Relaxed structures: Ca2LaSe3

In Ca2LaSe3, one Se atom in 12 (next to 3 Ca and 3 La) was replaced by P, S or Br. All runs used one cell of 24 atoms, in which the atoms and the lattice relaxed.

Ca2LaSe3 (P-3m1), relaxed in r2SCAN (VASP):
{"group": "P-3m1", "cell": {"a": 4.216, "c": 10.493}, "sites": [["Ca", "2d", "1/3", "2/3", 0.6617], ["La", "1a", 0, 0, 0], ["Se", "1b", 0, 0, 0.5], ["Se", "2d", "1/3", "2/3", 0.1765]]}

Ca2LaSe3 (P-3m1), relaxed in PBEsol (GPAW):
{"group": "P-3m1", "cell": {"a": 4.164, "c": 10.359}, "sites": [["Ca", "2d", "1/3", "2/3", 0.3382], ["La", "1a", 0, 0, 0], ["Se", "1b", 0, 0, 0.5], ["Se", "2d", "1/3", "2/3", 0.8237]]}

P substituting for Se (next to 3 Ca and 3 La) in Ca2LaSe3 (P-3m1), 1 in 12, relaxed in r2SCAN (VASP):
{"group": "P3m1", "cell": {"a": 8.452, "c": 10.447}, "sites": [["Ca", "1a", 0, 0, 0.3383], ["Ca", "1c", "2/3", "1/3", 0.6601], ["Ca", "3d", 0.001, 0.5005, 0.3401], ["Ca", "3d", 0.162, 0.3241, 0.6656], ["La", "1b", "1/3", "2/3", 0.9989], ["La", "3d", 0.3247, 0.1624, 0.995], ["P", "1a", 0, 0, 0.8325], ["Se", "1b", "1/3", "2/3", 0.5028], ["Se", "1c", "2/3", "1/3", 0.1719], ["Se", "3d", 0.1671, 0.3342, 0.1757], ["Se", "3d", 0.3338, 0.1669, 0.4986], ["Se", "3d", 0.5003, 0.0007, 0.8236]]}

P substituting for Se (next to 3 Ca and 3 La) in Ca2LaSe3 (P-3m1), 1 in 12, relaxed in PBEsol (GPAW):
{"group": "P3m1", "cell": {"a": 8.35, "c": 10.311}, "sites": [["Ca", "1a", 0, 0, 0.3382], ["Ca", "1c", "2/3", "1/3", 0.6602], ["Ca", "3d", 0.0011, 0.5006, 0.3399], ["Ca", "3d", 0.1621, 0.3242, 0.6654], ["La", "1b", "1/3", "2/3", 0.9988], ["La", "3d", 0.3259, 0.1629, 0.9954], ["P", "1a", 0, 0, 0.8325], ["Se", "1b", "1/3", "2/3", 0.5032], ["Se", "1c", "2/3", "1/3", 0.172], ["Se", "3d", 0.1671, 0.3342, 0.1754], ["Se", "3d", 0.3337, 0.1669, 0.4986], ["Se", "3d", 0.5002, 0.0005, 0.8237]]}

S substituting for Se (next to 3 Ca and 3 La) in Ca2LaSe3 (P-3m1), 1 in 12, relaxed in r2SCAN (VASP):
{"group": "P3m1", "cell": {"a": 8.407, "c": 10.456}, "sites": [["Ca", "1a", 0, 0, 0.3374], ["Ca", "1c", "2/3", "1/3", 0.661], ["Ca", "3d", 0.0002, 0.5001, 0.339], ["Ca", "3d", 0.1639, 0.3278, 0.665], ["La", "1b", "1/3", "2/3", 0.9993], ["La", "3d", 0.3254, 0.1627, 0.997], ["S", "1a", 0, 0, 0.8243], ["Se", "1b", "1/3", "2/3", 0.5024], ["Se", "1c", "2/3", "1/3", 0.1722], ["Se", "3d", 0.167, 0.334, 0.1766], ["Se", "3d", 0.3327, 0.1663, 0.5003], ["Se", "3d", 0.5005, 0.001, 0.8233]]}

S substituting for Se (next to 3 Ca and 3 La) in Ca2LaSe3 (P-3m1), 1 in 12, relaxed in PBEsol (GPAW):
{"group": "P3m1", "cell": {"a": 8.305, "c": 10.323}, "sites": [["Ca", "1a", 0, 0, 0.3375], ["Ca", "1c", "2/3", "1/3", 0.661], ["Ca", "3d", 0.0004, 0.5002, 0.3389], ["Ca", "3d", 0.1636, 0.3273, 0.6652], ["La", "1b", "1/3", "2/3", 0.9993], ["La", "3d", 0.3266, 0.1633, 0.9969], ["S", "1a", 0, 0, 0.8253], ["Se", "1b", "1/3", "2/3", 0.5028], ["Se", "1c", "2/3", "1/3", 0.1722], ["Se", "3d", 0.1669, 0.3337, 0.1762], ["Se", "3d", 0.3327, 0.1663, 0.5002], ["Se", "3d", 0.5004, 0.0007, 0.8232]]}

Br substituting for Se (next to 3 Ca and 3 La) in Ca2LaSe3 (P-3m1), 1 in 12, relaxed in r2SCAN (VASP):
{"group": "P3m1", "cell": {"a": 8.415, "c": 10.534}, "sites": [["Br", "1a", 0, 0, 0.8176], ["Ca", "1a", 0, 0, 0.3383], ["Ca", "1c", "2/3", "1/3", 0.6642], ["Ca", "3d", 0.172, 0.344, 0.6574], ["Ca", "3d", 0.5004, 0.0008, 0.3364], ["La", "1b", "1/3", "2/3", 0.0012], ["La", "3d", 0.3454, 0.1727, 0.0041], ["Se", "1b", "1/3", "2/3", 0.4962], ["Se", "1c", "2/3", "1/3", 0.1835], ["Se", "3d", 0.0022, 0.5011, 0.8223], ["Se", "3d", 0.1661, 0.3323, 0.177], ["Se", "3d", 0.3318, 0.1659, 0.5026]]}

Br substituting for Se (next to 3 Ca and 3 La) in Ca2LaSe3 (P-3m1), 1 in 12, relaxed in PBEsol (GPAW):
{"group": "P3m1", "cell": {"a": 8.31, "c": 10.396}, "sites": [["Br", "1a", 0, 0, 0.817], ["Ca", "1a", 0, 0, 0.3382], ["Ca", "1c", "2/3", "1/3", 0.6635], ["Ca", "3d", 0.172, 0.3439, 0.6582], ["Ca", "3d", 0.5007, 0.0013, 0.3365], ["La", "1b", "1/3", "2/3", 0.0008], ["La", "3d", 0.3398, 0.1699, 0.0036], ["Se", "1b", "1/3", "2/3", 0.4961], ["Se", "1c", "2/3", "1/3", 0.1801], ["Se", "3d", 0.0008, 0.5004, 0.8233], ["Se", "3d", 0.1665, 0.3331, 0.1773], ["Se", "3d", 0.3319, 0.166, 0.5025]]}
